Computed properties of TaRuZnNi (Pmmm)

This crystal was derived from TaRuPtNi (Pmmm) by replacing Pt by Zn.

How was it computed?
We optimised the atoms and lattice with plane-wave r2SCAN in our DFT code, keeping the symmetry. For comparison we relaxed it with PBEsol (our DFT code).

Computing times, on virtual CPUs of a shared AMD EPYC server
Method | k-points | One run
r2SCAN (our DFT code) | 10×10×10 | 58 s on 1 CPU
PBEsol (our DFT code) | 10×10×10 | 47 s on 1 CPU
SCAN (GPAW) | 10×10×10 | not given
HSE06 (our DFT code) | 8×8×8 | 76 s on 2 CPUs
HISS (our DFT code) | 8×8×8 | 1.7 min on 2 CPUs
One run is the wall time to compute the 4-atom cell from scratch, at fixed geometry with those k-points, plus any analysis of its bands, orbitals and charges, which differs between methods.

The properties listed below are for a state with no moment on Ni. The plasma energy is the unscreened one, from the bands' slopes on the Fermi surface, which was sampled on a fine grid of its own, and not on the k-mesh. It is not the plasmon's energy, which is shifted by transitions between bands. Among metals that have been measured, Drude fits to optical data mostly come within 10% of such values for simple and noble metals. They are up to about 40% lower for transition metals and their compounds, and lower still for strongly correlated ones. The mean over directions is a root mean square. Spin-orbit coupling can matter with Ta: in tests on metals with 5d elements, it lowered the plasma energy by 5% typically and 17% at most. The resistivity is only the part that phonons cause in a perfect, ordered crystal, by the Boltzmann equation with harmonic phonons and no thermal expansion. In tests, half of 74 compounds measured 1.1 to 2 times r2SCAN's value, or 1.2 to 2.1 times PBEsol's, in part from their defects. A quarter measured more, carbides often several times as much, and a few about a third less than was computed. Spin-orbit coupling is left out, and can matter with Ta: in tests with Ta, W, Re, Ir and Pt, leaving it out put the resistivity 4 to 36% low. The mean over directions is the inverse of the mean conductivity, and is near a polycrystal's value.

Where are the atoms?
The crystal is orthorhombic (Pmmm). Its primitive cell in fractional coordinates:
a, b, c = 3.982, 3.392, 4.064 Å; α, β, γ = 90°, 90°, 90°
Ni 0 0.5 0.5
Ru 0.5 0.5 0
Ta 0 0 0
Zn 0.5 0 0.5

What does the calculation predict?
Property | Method and value
Formation energy (eV/atom) | r2SCAN gives −0.239, PBEsol gives −0.219
Volume per atom (Å³) | r2SCAN gives 13.72, PBEsol gives 13.54
Resistivity from phonons at 300 K (mean over directions), in μΩ cm | r2SCAN gives 25.3, PBEsol gives 23.4
Drude plasma energy (mean over directions), in eV | r2SCAN gives 3.93, PBEsol gives 3.96

It has no band gap in r2SCAN. It has none in HSE06 or HISS either.

What is known of its stability?
At 0 K, r2SCAN finds no imaginary vibration in a supercell of 192 atoms.